Relaxed structures: CoPdNi

Films of CoPdNi with (100) faces were cut to different thicknesses. Each has the bulk's composition, and bare surfaces. Indices refer to the conventional cell of the ordered crystal (C2/m). The in-plane lattice was held at the bulk's, and all atoms relaxed.

CoPdNi (C2/m), spin-polarized, relaxed in PBEsol:
{"group": "C2/m", "cell": {"a": 10.957, "b": 2.595, "c": 5.201, "beta": 104.06}, "sites": [["Co", "4i", 0.0008, 0, 0.2209], ["Ni", "4i", 0.1636, 0.5, 0.0799], ["Pd", "4i", 0.1571, 0.5, 0.5838]]}

CoPdNi (C2/m), spin-polarized, relaxed in r2SCAN+rVV10:
{"group": "C2/m", "cell": {"a": 11.027, "b": 2.595, "c": 5.218, "beta": 104.03}, "sites": [["Co", "4i", 0.0005, 0, 0.219], ["Ni", "4i", 0.1649, 0.5, 0.0804], ["Pd", "4i", 0.157, 0.5, 0.5835]]}

The (100) surface of CoPdNi (C2/m), 5.3 Å film, spin-polarized, relaxed in r2SCAN:
6
Lattice="2.6049 0 0 0 5.2379 0 0 0 16.4776" pbc="T T F"
Pd 0 3.959 6.47
Ni 0 1.34 6.628
Co 1.302 0.097 8.239
Co 1.302 2.583 8.239
Ni 0 1.34 9.85
Pd 0 3.959 10.008

The (100) surface of CoPdNi (C2/m), 5.3 Å film, spin-polarized, relaxed in PBEsol:
6
Lattice="2.5953 0 0 0 5.2007 0 0 0 16.4776" pbc="T T F"
Pd 0 3.931 6.502
Ni 0 1.33 6.651
Co 1.298 0.102 8.239
Co 1.298 2.559 8.239
Ni 0 1.33 9.826
Pd 0 3.931 9.976

The (100) surface of CoPdNi (C2/m), 5.3 Å film, spin-polarized, relaxed in r2SCAN+rVV10:
6
Lattice="2.5954 0 0 0 5.2177 0 0 0 16.4776" pbc="T T F"
Pd 0 3.944 6.471
Ni 0 1.335 6.629
Co 1.298 0.094 8.239
Co 1.298 2.576 8.239
Ni 0 1.335 9.849
Pd 0 3.944 10.006

The (100) surface of CoPdNi (C2/m), 10.6 Å film, spin-polarized, relaxed in r2SCAN:
12
Lattice="2.6049 0 0 0 5.2379 0 0 0 21.7919" pbc="T T F"
Ni 0 1.331 6.547
Pd 0 3.955 6.494
Co 1.302 0.157 8.195
Co 1.302 2.509 8.188
Pd 0 3.931 9.914
Ni 0 1.357 9.956
Ni 1.302 2.663 11.836
Pd 1.302 0.089 11.878
Co 0 1.511 13.604
Co 0 3.863 13.597
Ni 1.302 2.689 15.245
Pd 1.302 0.065 15.298

The (100) surface of CoPdNi (C2/m), 10.6 Å film, spin-polarized, relaxed in PBEsol:
12
Lattice="2.5953 0 0 0 5.2007 0 0 0 21.7919" pbc="T T F"
Pd 0 3.928 6.541
Ni 0 1.322 6.597
Co 1.298 0.156 8.229
Co 1.298 2.493 8.216
Pd 0 3.905 9.922
Ni 0 1.348 9.962
Ni 1.298 2.644 11.83
Pd 1.298 0.086 11.87
Co 0 1.498 13.576
Co 0 3.835 13.563
Ni 1.298 2.67 15.195
Pd 1.298 0.064 15.251

The (100) surface of CoPdNi (C2/m), 10.6 Å film, spin-polarized, relaxed in r2SCAN+rVV10:
12
Lattice="2.5954 0 0 0 5.2177 0 0 0 21.7919" pbc="T T F"
Pd 0 3.94 6.504
Ni 0 1.326 6.557
Co 1.298 0.155 8.204
Co 1.298 2.502 8.197
Pd 0 3.917 9.918
Ni 0 1.352 9.961
Ni 1.298 2.652 11.831
Pd 1.298 0.088 11.874
Co 0 1.503 13.595
Co 0 3.85 13.587
Ni 1.298 2.678 15.235
Pd 1.298 0.065 15.288

The (100) surface of CoPdNi (C2/m), 15.9 Å film, spin-polarized, relaxed in r2SCAN:
18
Lattice="2.6049 0 0 0 5.2379 0 0 0 27.1062" pbc="T T F"
Ni 0 1.332 6.514
Pd 0 3.954 6.465
Co 1.302 0.16 8.165
Co 1.302 2.507 8.16
Ni 0 1.351 9.932
Pd 0 3.934 9.884
Ni 1.302 2.653 11.785
Pd 1.302 0.081 11.866
Co 0 3.824 13.547
Co 0 1.535 13.559
Pd 1.302 0.041 15.241
Ni 1.302 2.706 15.321
Pd 0 1.426 17.222
Ni 0 4.008 17.175
Co 1.302 2.853 18.946
Co 1.302 5.2 18.942
Pd 0 1.406 20.641
Ni 0 4.028 20.593

The (100) surface of CoPdNi (C2/m), 15.9 Å film, spin-polarized, relaxed in PBEsol:
18
Lattice="2.5953 0 0 0 5.2007 0 0 0 27.1062" pbc="T T F"
Pd 0 3.927 6.541
Ni 0 1.322 6.598
Co 1.298 0.154 8.228
Co 1.298 2.493 8.219
Pd 0 3.908 9.921
Ni 0 1.344 9.961
Ni 1.298 2.636 11.814
Pd 1.298 0.082 11.882
Co 0 3.807 13.54
Co 0 1.514 13.567
Pd 1.298 0.039 15.224
Ni 1.298 2.685 15.292
Ni 0 3.978 17.145
Pd 0 1.414 17.185
Co 1.298 2.829 18.887
Co 1.298 5.167 18.878
Ni 0 4 20.508
Pd 0 1.395 20.565

The (100) surface of CoPdNi (C2/m), 15.9 Å film, spin-polarized, relaxed in r2SCAN+rVV10:
18
Lattice="2.5954 0 0 0 5.2177 0 0 0 27.1062" pbc="T T F"
Ni 0 1.328 6.534
Pd 0 3.94 6.485
Co 1.298 0.157 8.184
Co 1.298 2.501 8.179
Ni 0 1.347 9.947
Pd 0 3.92 9.9
Ni 1.298 2.643 11.791
Pd 1.298 0.081 11.871
Co 0 3.812 13.546
Co 0 1.527 13.56
Pd 1.298 0.041 15.235
Ni 1.298 2.696 15.315
Pd 0 1.419 17.207
Ni 0 3.992 17.159
Co 1.298 2.838 18.927
Co 1.298 5.182 18.922
Pd 0 1.399 20.621
Ni 0 4.011 20.572

The (100) surface of CoPdNi (C2/m), 21.3 Å film, spin-polarized, relaxed in r2SCAN:
24
Lattice="2.6049 0 0 0 5.2379 0 0 0 32.4205" pbc="T T F"
Pd 0 3.953 6.437
Ni 0 1.331 6.484
Co 1.302 0.159 8.136
Co 1.302 2.504 8.131
Ni 0 1.35 9.905
Pd 0 3.933 9.855
Pd 1.302 0.079 11.839
Ni 1.302 2.651 11.756
Co 0 1.533 13.53
Co 0 3.821 13.52
Pd 1.302 0.043 15.211
Ni 1.302 2.699 15.294
Ni 0 4.001 17.127
Pd 0 1.419 17.209
Co 1.302 2.878 18.901
Co 1.302 5.167 18.89
Pd 0 1.383 20.582
Ni 0 4.048 20.665
Ni 1.302 0.112 22.516
Pd 1.302 2.767 22.565
Co 0 1.303 24.285
Co 0 4.195 24.289
Ni 1.302 0.131 25.937
Pd 1.302 2.747 25.984

The (100) surface of CoPdNi (C2/m), 21.3 Å film, spin-polarized, relaxed in PBEsol:
24
Lattice="2.5953 0 0 0 5.2007 0 0 0 32.4205" pbc="T T F"
Pd 0 3.924 6.543
Ni 0 1.321 6.599
Co 1.298 0.153 8.229
Co 1.298 2.49 8.22
Pd 0 3.907 9.921
Ni 0 1.342 9.963
Ni 1.298 2.635 11.814
Pd 1.298 0.08 11.882
Co 0 3.806 13.542
Co 0 1.512 13.565
Pd 1.298 0.041 15.223
Ni 1.298 2.68 15.291
Ni 0 3.972 17.13
Pd 0 1.41 17.197
Co 1.298 2.846 18.878
Co 1.298 5.14 18.855
Pd 0 1.372 20.538
Ni 0 4.017 20.607
Ni 1.298 0.11 22.458
Pd 1.298 2.746 22.5
Co 0 1.299 24.192
Co 0 4.162 24.2
Ni 1.298 0.131 25.822
Pd 1.298 2.728 25.878

The (100) surface of CoPdNi (C2/m), 21.3 Å film, spin-polarized, relaxed in r2SCAN+rVV10:
24
Lattice="2.5954 0 0 0 5.2177 0 0 0 32.4205" pbc="T T F"
Ni 0 1.327 6.515
Pd 0 3.938 6.468
Co 1.298 0.156 8.167
Co 1.298 2.498 8.162
Ni 0 1.345 9.931
Pd 0 3.919 9.882
Ni 1.298 2.641 11.773
Pd 1.298 0.078 11.855
Co 0 1.525 13.542
Co 0 3.809 13.53
Pd 1.298 0.043 15.216
Ni 1.298 2.689 15.298
Ni 0 3.985 17.122
Pd 0 1.413 17.204
Co 1.298 2.865 18.891
Co 1.298 5.149 18.879
Pd 0 1.378 20.565
Ni 0 4.033 20.648
Ni 1.298 0.111 22.49
Pd 1.298 2.755 22.539
Co 0 1.3 24.254
Co 0 4.176 24.259
Ni 1.298 0.13 25.905
Pd 1.298 2.736 25.953
